Relaxed structures: TiNb3

In TiNb3, every Ti atom was replaced by V, Zr or Hf. Each began in the structure of TiNb3, and the atoms and the lattice relaxed within its symmetry.

TiNb3 (Fm-3m), relaxed in PBEsol+SOC (VASP):
{"group": "Fm-3m", "cell": {"a": 6.5}, "sites": [["Nb", "4b", 0, 0, 0.5], ["Nb", "8c", 0.25, 0.25, 0.25], ["Ti", "4a", 0, 0, 0]]}

TiNb3 (Fm-3m), relaxed in OFR2 (VASP):
{"group": "Fm-3m", "cell": {"a": 6.53}, "sites": [["Nb", "4b", 0, 0, 0.5], ["Nb", "8c", 0.25, 0.25, 0.25], ["Ti", "4a", 0, 0, 0]]}

TiNb3 (Fm-3m), relaxed in TPSS (VASP):
{"group": "Fm-3m", "cell": {"a": 6.55}, "sites": [["Nb", "4b", 0, 0, 0.5], ["Nb", "8c", 0.25, 0.25, 0.25], ["Ti", "4a", 0, 0, 0]]}

TiNb3 (Fm-3m), relaxed in vdW-DF-cx (SIESTA):
{"group": "Fm-3m", "cell": {"a": 6.523}, "sites": [["Nb", "4b", 0, 0, 0.5], ["Nb", "8c", 0.25, 0.25, 0.25], ["Ti", "4a", 0, 0, 0]]}

VNb3 (Fm-3m), relaxed in PBEsol+SOC (VASP):
{"group": "Fm-3m", "cell": {"a": 6.401}, "sites": [["Nb", "4b", 0, 0, 0.5], ["Nb", "8c", 0.25, 0.25, 0.25], ["V", "4a", 0, 0, 0]]}

VNb3 (Fm-3m), relaxed in OFR2 (VASP):
{"group": "Fm-3m", "cell": {"a": 6.425}, "sites": [["Nb", "4b", 0, 0, 0.5], ["Nb", "8c", 0.25, 0.25, 0.25], ["V", "4a", 0, 0, 0]]}

VNb3 (Fm-3m), relaxed in TPSS (VASP):
{"group": "Fm-3m", "cell": {"a": 6.448}, "sites": [["Nb", "4b", 0, 0, 0.5], ["Nb", "8c", 0.25, 0.25, 0.25], ["V", "4a", 0, 0, 0]]}

VNb3 (Fm-3m), relaxed in vdW-DF-cx (SIESTA):
{"group": "Fm-3m", "cell": {"a": 6.424}, "sites": [["Nb", "4b", 0, 0, 0.5], ["Nb", "8c", 0.25, 0.25, 0.25], ["V", "4a", 0, 0, 0]]}

ZrNb3 (Fm-3m), relaxed in r2SCAN (our DFT code):
{"group": "Fm-3m", "cell": {"a": 6.73}, "sites": [["Nb", "4b", 0, 0, 0.5], ["Nb", "8c", 0.25, 0.25, 0.25], ["Zr", "4a", 0, 0, 0]]}

ZrNb3 (Fm-3m), relaxed in PBEsol (our DFT code):
{"group": "Fm-3m", "cell": {"a": 6.653}, "sites": [["Nb", "4b", 0, 0, 0.5], ["Nb", "8c", 0.25, 0.25, 0.25], ["Zr", "4a", 0, 0, 0]]}

ZrNb3 (Fm-3m), relaxed in PBEsol+SOC (VASP):
{"group": "Fm-3m", "cell": {"a": 6.65}, "sites": [["Nb", "4b", 0, 0, 0.5], ["Nb", "8c", 0.25, 0.25, 0.25], ["Zr", "4a", 0, 0, 0]]}

ZrNb3 (Fm-3m), relaxed in OFR2 (VASP):
{"group": "Fm-3m", "cell": {"a": 6.681}, "sites": [["Nb", "4b", 0, 0, 0.5], ["Nb", "8c", 0.25, 0.25, 0.25], ["Zr", "4a", 0, 0, 0]]}

ZrNb3 (Fm-3m), relaxed in TPSS (VASP):
{"group": "Fm-3m", "cell": {"a": 6.705}, "sites": [["Nb", "4b", 0, 0, 0.5], ["Nb", "8c", 0.25, 0.25, 0.25], ["Zr", "4a", 0, 0, 0]]}

ZrNb3 (Fm-3m), relaxed in vdW-DF-cx (SIESTA):
{"group": "Fm-3m", "cell": {"a": 6.67}, "sites": [["Nb", "4b", 0, 0, 0.5], ["Nb", "8c", 0.25, 0.25, 0.25], ["Zr", "4a", 0, 0, 0]]}

HfNb3 (Fm-3m), relaxed in PBEsol (our DFT code):
{"group": "Fm-3m", "cell": {"a": 6.643}, "sites": [["Hf", "4a", 0, 0, 0], ["Nb", "4b", 0, 0, 0.5], ["Nb", "8c", 0.25, 0.25, 0.25]]}

HfNb3 (Fm-3m), relaxed in PBEsol+SOC (VASP):
{"group": "Fm-3m", "cell": {"a": 6.633}, "sites": [["Hf", "4a", 0, 0, 0], ["Nb", "4b", 0, 0, 0.5], ["Nb", "8c", 0.25, 0.25, 0.25]]}

HfNb3 (Fm-3m), relaxed in OFR2 (VASP):
{"group": "Fm-3m", "cell": {"a": 6.663}, "sites": [["Hf", "4a", 0, 0, 0], ["Nb", "4b", 0, 0, 0.5], ["Nb", "8c", 0.25, 0.25, 0.25]]}

HfNb3 (Fm-3m), relaxed in TPSS (VASP):
{"group": "Fm-3m", "cell": {"a": 6.687}, "sites": [["Hf", "4a", 0, 0, 0], ["Nb", "4b", 0, 0, 0.5], ["Nb", "8c", 0.25, 0.25, 0.25]]}

HfNb3 (Fm-3m), relaxed in vdW-DF-cx (SIESTA):
{"group": "Fm-3m", "cell": {"a": 6.657}, "sites": [["Hf", "4a", 0, 0, 0], ["Nb", "4b", 0, 0, 0.5], ["Nb", "8c", 0.25, 0.25, 0.25]]}

VNb3 (Fm-3m), held on the lattice of TiNb3, relaxed in r2SCAN (our DFT code):
{"group": "Fm-3m", "cell": {"a": 6.572}, "sites": [["Nb", "4b", 0, 0, 0.5], ["Nb", "8c", 0.25, 0.25, 0.25], ["V", "4a", 0, 0, 0]]}

VNb3 (Fm-3m), held on the lattice of TiNb3, relaxed in PBEsol (our DFT code):
{"group": "Fm-3m", "cell": {"a": 6.505}, "sites": [["Nb", "4b", 0, 0, 0.5], ["Nb", "8c", 0.25, 0.25, 0.25], ["V", "4a", 0, 0, 0]]}

VNb3 (Fm-3m), held on the lattice of TiNb3, relaxed in PBEsol+SOC (VASP):
{"group": "Fm-3m", "cell": {"a": 6.5}, "sites": [["Nb", "4b", 0, 0, 0.5], ["Nb", "8c", 0.25, 0.25, 0.25], ["V", "4a", 0, 0, 0]]}

VNb3 (Fm-3m), held on the lattice of TiNb3, relaxed in OFR2 (VASP):
{"group": "Fm-3m", "cell": {"a": 6.53}, "sites": [["Nb", "4b", 0, 0, 0.5], ["Nb", "8c", 0.25, 0.25, 0.25], ["V", "4a", 0, 0, 0]]}

VNb3 (Fm-3m), held on the lattice of TiNb3, relaxed in TPSS (VASP):
{"group": "Fm-3m", "cell": {"a": 6.55}, "sites": [["Nb", "4b", 0, 0, 0.5], ["Nb", "8c", 0.25, 0.25, 0.25], ["V", "4a", 0, 0, 0]]}

VNb3 (Fm-3m), held on the lattice of TiNb3, relaxed in vdW-DF-cx (SIESTA):
{"group": "Fm-3m", "cell": {"a": 6.523}, "sites": [["Nb", "4b", 0, 0, 0.5], ["Nb", "8c", 0.25, 0.25, 0.25], ["V", "4a", 0, 0, 0]]}
